Relaxed structures: Zn2Si2P3Sb

In Zn2Si2P3Sb, a fraction x of the Si atoms was replaced by Ge. Every composition used one cell of 8 atoms with 2 of these sites, and the atoms and the lattice relaxed.

Zn2Si2P3Sb (C2), relaxed in optPBE-vdW (VASP):
{"group": "C2", "cell": {"a": 12.205, "b": 5.599, "c": 5.652, "beta": 116.5}, "sites": [["P", "2b", 0, 0.7454, 0.5], ["P", "4c", 0.2497, 0.7628, 0.2703], ["Sb", "2a", 0, 0.2627, 0], ["Si", "4c", 0.131, 0.5257, 0.3975], ["Zn", "4c", 0.1343, 0.9869, 0.8617]]}

Zn2Si2P3Sb (C2), relaxed in r2SCAN+rVV10 (our DFT code):
{"group": "C2", "cell": {"a": 12.036, "b": 5.51, "c": 5.555, "beta": 116.51}, "sites": [["P", "2b", 0, 0.7473, 0.5], ["P", "4c", 0.2499, 0.7621, 0.2684], ["Sb", "2a", 0, 0.2624, 0], ["Si", "4c", 0.131, 0.5256, 0.3975], ["Zn", "4c", 0.1345, 0.9867, 0.8627]]}

Zn2Si2P3Sb (C2), relaxed in HISS (our DFT code):
{"group": "C2", "cell": {"a": 12.02, "b": 5.516, "c": 5.568, "beta": 116.54}, "sites": [["P", "2b", 0, 0.7436, 0.5], ["P", "4c", 0.2498, 0.7621, 0.2718], ["Sb", "2a", 0, 0.2666, 0], ["Si", "4c", 0.1311, 0.5248, 0.3974], ["Zn", "4c", 0.1337, 0.9873, 0.8629]]}

Zn2Si2P3Sb (C2), relaxed in LDA (CP2K):
{"group": "C2", "cell": {"a": 11.946, "b": 5.46, "c": 5.5, "beta": 116.44}, "sites": [["P", "2b", 0, 0.7491, 0.5], ["P", "4c", 0.2499, 0.7623, 0.2663], ["Sb", "2a", 0, 0.2605, 0], ["Si", "4c", 0.1308, 0.5256, 0.397], ["Zn", "4c", 0.1346, 0.9865, 0.8624]]}

Zn2SiGeP3Sb (P1), relaxed in PBEsol (our DFT code):
8
Lattice="6.0868 -2.7731 0.0354 6.0824 2.7634 0.0254 -2.509 -0.0071 4.9797" pbc="T T T"
Zn 10.185 -0.083 0.746
P 2.414 -1.292 1.327
Ge 6.669 0.128 2.005
P 4.784 1.409 2.54
Si 2.979 0.139 3.024
P 7.301 -1.362 3.738
Zn -0.511 -0.082 4.311
Sb 3.567 -1.372 4.965

Zn2SiGeP3Sb (P1), relaxed in optPBE-vdW (VASP):
8
Lattice="6.1904 -2.827 0.0308 6.1851 2.8152 0.0193 -2.5564 -0.008 5.0809" pbc="T T T"
Zn 10.364 -0.081 0.755
P 2.448 -1.309 1.368
Ge 6.78 0.126 2.036
P 4.856 1.416 2.586
Si 3.024 0.141 3.08
P 7.433 -1.394 3.793
Zn -0.528 -0.083 4.395
Sb 3.624 -1.39 5.056

Zn2SiGeP3Sb (P1), relaxed in r2SCAN+rVV10 (our DFT code):
8
Lattice="6.0884 -2.7771 0.0305 6.0839 2.7673 0.0217 -2.5132 -0.006 4.9868" pbc="T T T"
Zn 10.193 -0.08 0.737
P 2.409 -1.295 1.335
Ge 6.67 0.128 2.004
P 4.785 1.4 2.538
Si 2.977 0.139 3.024
P 7.304 -1.364 3.728
Zn -0.521 -0.079 4.317
Sb 3.566 -1.361 4.971

Zn2SiGeP3Sb (P1), relaxed in HISS (our DFT code):
8
Lattice="6.0795 -2.7804 0.0235 6.075 2.7703 0.0155 -2.515 -0.0051 4.9998" pbc="T T T"
Zn 10.188 -0.076 0.726
P 2.391 -1.298 1.353
Ge 6.661 0.124 2.002
P 4.779 1.378 2.536
Si 2.967 0.135 3.027
P 7.297 -1.364 3.708
Zn -0.537 -0.075 4.327
Sb 3.556 -1.336 4.979

Zn2SiGeP3Sb (P1), relaxed in LDA (CP2K):
8
Lattice="6.037 -2.7509 0.0358 6.0332 2.7426 0.0269 -2.4876 -0.0064 4.9377" pbc="T T T"
Zn 10.106 -0.08 0.74
P 2.393 -1.284 1.315
Ge 6.615 0.128 1.988
P 4.75 1.395 2.518
Si 2.955 0.137 3.001
P 7.24 -1.347 3.707
Zn -0.512 -0.079 4.275
Sb 3.54 -1.356 4.93

Zn2Ge2P3Sb (C2), relaxed in HSE06 (our DFT code):
{"group": "C2", "cell": {"a": 12.367, "b": 5.619, "c": 5.663, "beta": 116.5}, "sites": [["Ge", "4c", 0.1298, 0.5247, 0.3948], ["P", "2b", 0, 0.7566, 0.5], ["P", "4c", 0.2499, 0.7615, 0.2607], ["Sb", "2a", 0, 0.254, 0], ["Zn", "4c", 0.1347, 0.9879, 0.8628]]}

Zn2Ge2P3Sb (C2), relaxed in PBEsol (our DFT code):
{"group": "C2", "cell": {"a": 12.318, "b": 5.572, "c": 5.608, "beta": 116.45}, "sites": [["Ge", "4c", 0.1294, 0.5256, 0.3946], ["P", "2b", 0, 0.7627, 0.5], ["P", "4c", 0.25, 0.2614, 0.7448], ["Sb", "2a", 0, 0.248, 0], ["Zn", "4c", 0.1356, 0.987, 0.8625]]}
